Relaxed structures: La2MoO6

In La2MoO6, one Mo atom in 4 was replaced by V, Cr or Nb. All runs used one cell of 36 atoms, in which the atoms and the lattice relaxed.

La2MoO6 (P21/c), relaxed in r2SCAN:
{"group": "P2_1/c", "cell": {"a": 5.564, "b": 6.259, "c": 9.152, "beta": 122.1}, "sites": [["La", "4e", 0.2844, 0.0862, 0.7507], ["Mo", "2a", 0, 0, 0], ["O", "4e", 0.0938, 0.0591, 0.2285], ["O", "4e", 0.2084, 0.7359, 0.0749], ["O", "4e", 0.3371, 0.1481, 0.0481]]}

La2MoO6 (P21/c), relaxed in r2SCAN+rVV10:
{"group": "P2_1/c", "cell": {"a": 5.517, "b": 6.27, "c": 9.039, "beta": 122.14}, "sites": [["La", "4e", 0.2829, 0.0876, 0.7481], ["Mo", "2a", 0, 0, 0], ["O", "4e", 0.1027, 0.0545, 0.2332], ["O", "4e", 0.2052, 0.7341, 0.0702], ["O", "4e", 0.3395, 0.1471, 0.0472]]}

La2MoO6 (P21/c), relaxed in PBEsol0:
{"group": "P2_1/c", "cell": {"a": 5.51, "b": 6.197, "c": 9.036, "beta": 122.04}, "sites": [["La", "4e", 0.2855, 0.0865, 0.7509], ["Mo", "2a", 0, 0, 0], ["O", "4e", 0.0926, 0.0595, 0.2279], ["O", "4e", 0.2092, 0.7371, 0.0756], ["O", "4e", 0.336, 0.1482, 0.0478]]}

V substituting for Mo in La2MoO6 (P21/c), 1 in 4, spin-polarized, relaxed in r2SCAN:
{"group": "P-1", "cell": {"a": 8.354, "b": 8.409, "c": 9.035, "alpha": 110.96, "beta": 110.27, "gamma": 97.16}, "sites": [["La", "2i", 0.069, 0.1577, 0.248], ["La", "2i", 0.1001, 0.687, 0.2488], ["La", "2i", 0.404, 0.8133, 0.7439], ["La", "2i", 0.4441, 0.3526, 0.7429], ["Mo", "1g", 0, 0.5, 0.5], ["Mo", "2i", 0.2536, 0.2465, 0.9908], ["O", "2i", 0.0087, 0.1517, 0.9475], ["O", "2i", 0.0226, 0.577, 0.7331], ["O", "2i", 0.0945, 0.7418, 0.5478], ["O", "2i", 0.1767, 0.2305, 0.7645], ["O", "2i", 0.2201, 0.4832, 0.072], ["O", "2i", 0.2364, 0.4707, 0.5689], ["O", "2i", 0.2701, 0.0313, 0.4296], ["O", "2i", 0.2806, 0.0137, 0.927], ["O", "2i", 0.3301, 0.2755, 0.2304], ["O", "2i", 0.4038, 0.7635, 0.4528], ["O", "2i", 0.4804, 0.9236, 0.2759], ["O", "2i", 0.4946, 0.3448, 0.0443], ["V", "1f", 0.5, 0, 0.5]]}

V substituting for Mo in La2MoO6 (P21/c), 1 in 4, spin-polarized, relaxed in PBEsol:
{"group": "P-1", "cell": {"a": 8.304, "b": 8.347, "c": 8.936, "alpha": 110.88, "beta": 110.23, "gamma": 97.26}, "sites": [["La", "2i", 0.0654, 0.1553, 0.2481], ["La", "2i", 0.1014, 0.6902, 0.2506], ["La", "2i", 0.4045, 0.8134, 0.7449], ["La", "2i", 0.4424, 0.3495, 0.7427], ["Mo", "1g", 0, 0.5, 0.5], ["Mo", "2i", 0.2533, 0.2488, 0.9939], ["O", "2i", 0.0068, 0.1522, 0.9486], ["O", "2i", 0.0202, 0.5765, 0.7344], ["O", "2i", 0.0955, 0.7439, 0.5488], ["O", "2i", 0.1749, 0.231, 0.7634], ["O", "2i", 0.2221, 0.486, 0.0748], ["O", "2i", 0.2374, 0.4713, 0.5713], ["O", "2i", 0.2689, 0.0319, 0.4297], ["O", "2i", 0.2798, 0.0127, 0.9254], ["O", "2i", 0.3285, 0.2731, 0.2326], ["O", "2i", 0.4036, 0.7623, 0.4531], ["O", "2i", 0.4798, 0.923, 0.2733], ["O", "2i", 0.4956, 0.3458, 0.0457], ["V", "1f", 0.5, 0, 0.5]]}

V substituting for Mo in La2MoO6 (P21/c), 1 in 4, spin-polarized, relaxed in r2SCAN+rVV10:
{"group": "P-1", "cell": {"a": 8.332, "b": 8.38, "c": 8.929, "alpha": 110.78, "beta": 110.13, "gamma": 97.75}, "sites": [["La", "2i", 0.0696, 0.1593, 0.2499], ["La", "2i", 0.0993, 0.6876, 0.2463], ["La", "2i", 0.4045, 0.8136, 0.7469], ["La", "2i", 0.445, 0.3526, 0.7404], ["Mo", "1g", 0, 0.5, 0.5], ["Mo", "2i", 0.2539, 0.2462, 0.9898], ["O", "2i", 0.0084, 0.1503, 0.9483], ["O", "2i", 0.0273, 0.5785, 0.7369], ["O", "2i", 0.0952, 0.7429, 0.5473], ["O", "2i", 0.1751, 0.2252, 0.7596], ["O", "2i", 0.218, 0.4823, 0.0675], ["O", "2i", 0.2362, 0.4701, 0.5661], ["O", "2i", 0.2705, 0.0328, 0.4328], ["O", "2i", 0.2817, 0.0137, 0.9311], ["O", "2i", 0.3333, 0.2826, 0.2344], ["O", "2i", 0.4025, 0.7631, 0.454], ["O", "2i", 0.4751, 0.9216, 0.2718], ["O", "2i", 0.4954, 0.3455, 0.042], ["V", "1f", 0.5, 0, 0.5]]}

V substituting for Mo in La2MoO6 (P21/c), 1 in 4, spin-polarized, relaxed in PBEsol0:
{"group": "P-1", "cell": {"a": 8.271, "b": 8.335, "c": 8.917, "alpha": 110.96, "beta": 110.21, "gamma": 97.18}, "sites": [["La", "2i", 0.0695, 0.1586, 0.2478], ["La", "2i", 0.0996, 0.6863, 0.2476], ["La", "2i", 0.4031, 0.8117, 0.743], ["La", "2i", 0.4463, 0.3545, 0.7436], ["Mo", "1g", 0, 0.5, 0.5], ["Mo", "2i", 0.2537, 0.2451, 0.9892], ["O", "2i", 0.0096, 0.1516, 0.9474], ["O", "2i", 0.0225, 0.5769, 0.7329], ["O", "2i", 0.0935, 0.7409, 0.5473], ["O", "2i", 0.1776, 0.2317, 0.7645], ["O", "2i", 0.22, 0.4821, 0.0715], ["O", "2i", 0.2363, 0.4718, 0.5692], ["O", "2i", 0.2712, 0.0299, 0.4278], ["O", "2i", 0.2797, 0.0137, 0.9262], ["O", "2i", 0.3307, 0.2763, 0.2299], ["O", "2i", 0.4039, 0.7641, 0.4524], ["O", "2i", 0.4828, 0.9244, 0.2772], ["O", "2i", 0.4942, 0.3438, 0.043], ["V", "1f", 0.5, 0, 0.5]]}

V substituting for Mo in La2MoO6 (P21/c), 1 in 4, spin-polarized, relaxed in HSE06:
{"group": "P-1", "cell": {"a": 8.314, "b": 8.389, "c": 9.1, "alpha": 111.13, "beta": 110.29, "gamma": 96.49}, "sites": [["La", "2i", 0.0693, 0.1565, 0.245], ["La", "2i", 0.1011, 0.6852, 0.25], ["La", "2i", 0.4012, 0.8111, 0.7391], ["La", "2i", 0.4456, 0.3561, 0.7462], ["Mo", "1g", 0, 0.5, 0.5], ["Mo", "2i", 0.2538, 0.2447, 0.9897], ["O", "2i", 0.0098, 0.1542, 0.9471], ["O", "2i", 0.0174, 0.575, 0.7281], ["O", "2i", 0.0912, 0.7404, 0.5478], ["O", "2i", 0.1798, 0.2377, 0.7706], ["O", "2i", 0.2238, 0.4838, 0.0766], ["O", "2i", 0.2375, 0.4741, 0.5724], ["O", "2i", 0.2696, 0.0271, 0.4238], ["O", "2i", 0.277, 0.0126, 0.9212], ["O", "2i", 0.3278, 0.2687, 0.2249], ["O", "2i", 0.406, 0.7639, 0.4512], ["O", "2i", 0.4888, 0.9264, 0.2823], ["O", "2i", 0.494, 0.3415, 0.0452], ["V", "1f", 0.5, 0, 0.5]]}

Cr substituting for Mo in La2MoO6 (P21/c), 1 in 4, relaxed in r2SCAN:
{"group": "P-1", "cell": {"a": 8.338, "b": 8.35, "c": 9.05, "alpha": 110.43, "beta": 110.9, "gamma": 97.34}, "sites": [["Cr", "1f", 0.5, 0, 0.5], ["La", "2i", 0.1573, 0.0652, 0.2611], ["La", "2i", 0.1934, 0.6037, 0.2529], ["La", "2i", 0.3196, 0.907, 0.7486], ["La", "2i", 0.3459, 0.4356, 0.7523], ["Mo", "1g", 0, 0.5, 0.5], ["Mo", "2i", 0.2469, 0.2454, 0.0012], ["O", "2i", 0.0119, 0.2757, 0.9244], ["O", "2i", 0.0292, 0.2639, 0.4298], ["O", "2i", 0.0747, 0.5203, 0.7318], ["O", "2i", 0.1532, 0.005, 0.9532], ["O", "2i", 0.2255, 0.1715, 0.7673], ["O", "2i", 0.2453, 0.5964, 0.5506], ["O", "2i", 0.2667, 0.9055, 0.4577], ["O", "2i", 0.2738, 0.328, 0.2339], ["O", "2i", 0.3463, 0.4923, 0.0494], ["O", "2i", 0.4207, 0.9696, 0.2761], ["O", "2i", 0.4653, 0.2225, 0.5627], ["O", "2i", 0.4849, 0.2167, 0.0691]]}

Cr substituting for Mo in La2MoO6 (P21/c), 1 in 4, relaxed in PBEsol:
{"group": "P-1", "cell": {"a": 8.284, "b": 8.303, "c": 8.944, "alpha": 110.38, "beta": 110.82, "gamma": 97.5}, "sites": [["Cr", "1f", 0.5, 0, 0.5], ["La", "2i", 0.1582, 0.0644, 0.2607], ["La", "2i", 0.195, 0.6041, 0.2536], ["La", "2i", 0.3183, 0.9073, 0.749], ["La", "2i", 0.3463, 0.4374, 0.7518], ["Mo", "1g", 0, 0.5, 0.5], ["Mo", "2i", 0.2465, 0.2459, 0.0004], ["O", "2i", 0.0098, 0.2746, 0.9223], ["O", "2i", 0.029, 0.2629, 0.4284], ["O", "2i", 0.0748, 0.5193, 0.7338], ["O", "2i", 0.1521, 0.0037, 0.9523], ["O", "2i", 0.2266, 0.1719, 0.7649], ["O", "2i", 0.2469, 0.5975, 0.551], ["O", "2i", 0.2653, 0.9051, 0.4574], ["O", "2i", 0.273, 0.3287, 0.2356], ["O", "2i", 0.3466, 0.4938, 0.049], ["O", "2i", 0.4207, 0.9703, 0.2739], ["O", "2i", 0.4654, 0.2239, 0.5638], ["O", "2i", 0.4859, 0.217, 0.0702]]}

Cr substituting for Mo in La2MoO6 (P21/c), 1 in 4, relaxed in r2SCAN+rVV10:
{"group": "P-1", "cell": {"a": 8.309, "b": 8.323, "c": 8.957, "alpha": 110.29, "beta": 110.71, "gamma": 97.89}, "sites": [["Cr", "1f", 0.5, 0, 0.5], ["La", "2i", 0.1574, 0.0646, 0.2628], ["La", "2i", 0.1932, 0.6032, 0.2501], ["La", "2i", 0.3194, 0.9073, 0.7508], ["La", "2i", 0.3453, 0.4353, 0.7499], ["Mo", "1g", 0, 0.5, 0.5], ["Mo", "2i", 0.2473, 0.2457, 0.0016], ["O", "2i", 0.0123, 0.2776, 0.9288], ["O", "2i", 0.0297, 0.2637, 0.4322], ["O", "2i", 0.0763, 0.5246, 0.7351], ["O", "2i", 0.1526, 0.0043, 0.9549], ["O", "2i", 0.2192, 0.169, 0.7633], ["O", "2i", 0.2462, 0.5972, 0.5498], ["O", "2i", 0.2659, 0.9048, 0.4586], ["O", "2i", 0.2794, 0.33, 0.2379], ["O", "2i", 0.3473, 0.493, 0.0479], ["O", "2i", 0.4191, 0.9653, 0.273], ["O", "2i", 0.4649, 0.2227, 0.5605], ["O", "2i", 0.4851, 0.2161, 0.0655]]}

Cr substituting for Mo in La2MoO6 (P21/c), 1 in 4, relaxed in PBEsol0:
{"group": "P-1", "cell": {"a": 8.261, "b": 8.269, "c": 8.93, "alpha": 110.38, "beta": 110.9, "gamma": 97.39}, "sites": [["Cr", "1f", 0.5, 0, 0.5], ["La", "2i", 0.1574, 0.065, 0.2612], ["La", "2i", 0.1942, 0.6043, 0.2535], ["La", "2i", 0.3188, 0.9068, 0.749], ["La", "2i", 0.3465, 0.4363, 0.7521], ["Mo", "1g", 0, 0.5, 0.5], ["Mo", "2i", 0.2463, 0.2456, 0.0008], ["O", "2i", 0.0117, 0.2745, 0.9235], ["O", "2i", 0.0285, 0.2642, 0.4291], ["O", "2i", 0.0744, 0.5195, 0.7314], ["O", "2i", 0.1535, 0.0058, 0.9538], ["O", "2i", 0.2257, 0.1719, 0.7673], ["O", "2i", 0.2448, 0.5962, 0.5505], ["O", "2i", 0.2676, 0.9062, 0.458], ["O", "2i", 0.2736, 0.3282, 0.2337], ["O", "2i", 0.3457, 0.4918, 0.0487], ["O", "2i", 0.4216, 0.9697, 0.2775], ["O", "2i", 0.4657, 0.2216, 0.5624], ["O", "2i", 0.4841, 0.2169, 0.0691]]}

Cr substituting for Mo in La2MoO6 (P21/c), 1 in 4, relaxed in HSE06:
{"group": "P-1", "cell": {"a": 8.317, "b": 8.317, "c": 9.1, "alpha": 111.14, "beta": 110.5, "gamma": 96.76}, "sites": [["Cr", "1f", 0.5, 0, 0.5], ["La", "2i", 0.0637, 0.1531, 0.2445], ["La", "2i", 0.1048, 0.6936, 0.2555], ["La", "2i", 0.406, 0.8199, 0.7461], ["La", "2i", 0.4339, 0.3436, 0.7395], ["Mo", "1g", 0, 0.5, 0.5], ["Mo", "2i", 0.2554, 0.2537, 0.9991], ["O", "2i", 0.0086, 0.1557, 0.9494], ["O", "2i", 0.016, 0.5722, 0.7274], ["O", "2i", 0.0942, 0.7445, 0.552], ["O", "2i", 0.1746, 0.2318, 0.7711], ["O", "2i", 0.2278, 0.4889, 0.0804], ["O", "2i", 0.2364, 0.473, 0.5726], ["O", "2i", 0.2786, 0.0341, 0.4362], ["O", "2i", 0.282, 0.0155, 0.9276], ["O", "2i", 0.326, 0.2691, 0.228], ["O", "2i", 0.4068, 0.7676, 0.4571], ["O", "2i", 0.4733, 0.9225, 0.2808], ["O", "2i", 0.4944, 0.3452, 0.0481]]}

Nb substituting for Mo in La2MoO6 (P21/c), 1 in 4, spin-polarized, relaxed in r2SCAN:
{"group": "P-1", "cell": {"a": 8.377, "b": 8.45, "c": 9.142, "alpha": 110.63, "beta": 110.56, "gamma": 96.57}, "sites": [["La", "2i", 0.0694, 0.1557, 0.2484], ["La", "2i", 0.0966, 0.6785, 0.2465], ["La", "2i", 0.3976, 0.8072, 0.7435], ["La", "2i", 0.447, 0.359, 0.7546], ["Mo", "1g", 0, 0.5, 0.5], ["Mo", "2i", 0.2491, 0.2421, 0.9901], ["Nb", "1f", 0.5, 0, 0.5], ["O", "2i", 0.0085, 0.1532, 0.9485], ["O", "2i", 0.0211, 0.5788, 0.7302], ["O", "2i", 0.0927, 0.7385, 0.5446], ["O", "2i", 0.1794, 0.2383, 0.7707], ["O", "2i", 0.2182, 0.4811, 0.0715], ["O", "2i", 0.2364, 0.4714, 0.5727], ["O", "2i", 0.2535, 0.0235, 0.4187], ["O", "2i", 0.2738, 0.011, 0.9194], ["O", "2i", 0.3278, 0.2668, 0.2248], ["O", "2i", 0.4029, 0.7513, 0.4466], ["O", "2i", 0.4912, 0.9247, 0.2681], ["O", "2i", 0.493, 0.3423, 0.0464]]}

Nb substituting for Mo in La2MoO6 (P21/c), 1 in 4, spin-polarized, relaxed in PBEsol:
{"group": "P-1", "cell": {"a": 8.341, "b": 8.36, "c": 9.06, "alpha": 110.42, "beta": 110.48, "gamma": 96.49}, "sites": [["La", "2i", 0.0661, 0.1522, 0.248], ["La", "2i", 0.1, 0.6846, 0.25], ["La", "2i", 0.3967, 0.8074, 0.7423], ["La", "2i", 0.4457, 0.3564, 0.7548], ["Mo", "1g", 0, 0.5, 0.5], ["Mo", "2i", 0.2497, 0.2443, 0.9933], ["Nb", "1f", 0.5, 0, 0.5], ["O", "2i", 0.0075, 0.1553, 0.9499], ["O", "2i", 0.0146, 0.5764, 0.7291], ["O", "2i", 0.0921, 0.7417, 0.5463], ["O", "2i", 0.1784, 0.2423, 0.7715], ["O", "2i", 0.2223, 0.4851, 0.0763], ["O", "2i", 0.238, 0.4741, 0.5776], ["O", "2i", 0.2521, 0.0221, 0.4156], ["O", "2i", 0.2711, 0.0092, 0.9164], ["O", "2i", 0.3264, 0.2636, 0.226], ["O", "2i", 0.4034, 0.7496, 0.4477], ["O", "2i", 0.4935, 0.3416, 0.0468], ["O", "2i", 0.4936, 0.9246, 0.2673]]}

Nb substituting for Mo in La2MoO6 (P21/c), 1 in 4, spin-polarized, relaxed in r2SCAN+rVV10:
{"group": "P-1", "cell": {"a": 8.362, "b": 8.43, "c": 9.011, "alpha": 110.51, "beta": 110.46, "gamma": 97.21}, "sites": [["La", "2i", 0.07, 0.158, 0.2514], ["La", "2i", 0.095, 0.6793, 0.2443], ["La", "2i", 0.3991, 0.8078, 0.747], ["La", "2i", 0.4475, 0.3579, 0.7514], ["Mo", "1g", 0, 0.5, 0.5], ["Mo", "2i", 0.2493, 0.2421, 0.9895], ["Nb", "1f", 0.5, 0, 0.5], ["O", "2i", 0.008, 0.1513, 0.9483], ["O", "2i", 0.0279, 0.581, 0.7353], ["O", "2i", 0.094, 0.7392, 0.5437], ["O", "2i", 0.1777, 0.2327, 0.7651], ["O", "2i", 0.2154, 0.4801, 0.0673], ["O", "2i", 0.2355, 0.4692, 0.5681], ["O", "2i", 0.255, 0.0277, 0.4249], ["O", "2i", 0.2763, 0.0119, 0.924], ["O", "2i", 0.3304, 0.2741, 0.2295], ["O", "2i", 0.4009, 0.751, 0.4481], ["O", "2i", 0.4834, 0.9225, 0.2622], ["O", "2i", 0.4934, 0.3441, 0.0447]]}

Nb substituting for Mo in La2MoO6 (P21/c), 1 in 4, spin-polarized, relaxed in PBEsol0:
{"group": "P-1", "cell": {"a": 8.289, "b": 8.379, "c": 9.037, "alpha": 110.57, "beta": 110.45, "gamma": 96.48}, "sites": [["La", "2i", 0.0682, 0.1553, 0.247], ["La", "2i", 0.0964, 0.6781, 0.2459], ["La", "2i", 0.396, 0.8049, 0.7419], ["La", "2i", 0.4497, 0.3614, 0.7557], ["Mo", "1g", 0, 0.5, 0.5], ["Mo", "2i", 0.2492, 0.2407, 0.9888], ["Nb", "1f", 0.5, 0, 0.5], ["O", "2i", 0.0091, 0.1538, 0.9484], ["O", "2i", 0.0193, 0.5784, 0.729], ["O", "2i", 0.0909, 0.7375, 0.5436], ["O", "2i", 0.1812, 0.2411, 0.7721], ["O", "2i", 0.2189, 0.4804, 0.0722], ["O", "2i", 0.237, 0.4736, 0.5743], ["O", "2i", 0.2531, 0.0203, 0.4153], ["O", "2i", 0.2713, 0.0101, 0.9165], ["O", "2i", 0.3272, 0.2649, 0.223], ["O", "2i", 0.4041, 0.7516, 0.4465], ["O", "2i", 0.4927, 0.3402, 0.0459], ["O", "2i", 0.4952, 0.9258, 0.27]]}

Nb substituting for Mo in La2MoO6 (P21/c), 1 in 4, spin-polarized, relaxed in HSE06:
{"group": "P-1", "cell": {"a": 8.32, "b": 8.411, "c": 9.272, "alpha": 110.61, "beta": 110.44, "gamma": 95.54}, "sites": [["La", "2i", 0.0667, 0.1502, 0.242], ["La", "2i", 0.101, 0.6781, 0.2504], ["La", "2i", 0.3928, 0.805, 0.7374], ["La", "2i", 0.4484, 0.364, 0.7595], ["Mo", "1g", 0, 0.5, 0.5], ["Mo", "2i", 0.2496, 0.2416, 0.9905], ["Nb", "1f", 0.5, 0, 0.5], ["O", "2i", 0.0074, 0.575, 0.7204], ["O", "2i", 0.0095, 0.1596, 0.9503], ["O", "2i", 0.0863, 0.7375, 0.5442], ["O", "2i", 0.1831, 0.25, 0.7812], ["O", "2i", 0.2266, 0.4841, 0.0807], ["O", "2i", 0.2395, 0.4802, 0.5829], ["O", "2i", 0.2505, 0.0137, 0.4069], ["O", "2i", 0.2661, 0.0086, 0.9099], ["O", "2i", 0.3237, 0.2534, 0.2156], ["O", "2i", 0.4088, 0.7516, 0.4465], ["O", "2i", 0.4928, 0.3357, 0.0473], ["O", "2i", 0.4949, 0.072, 0.7215]]}
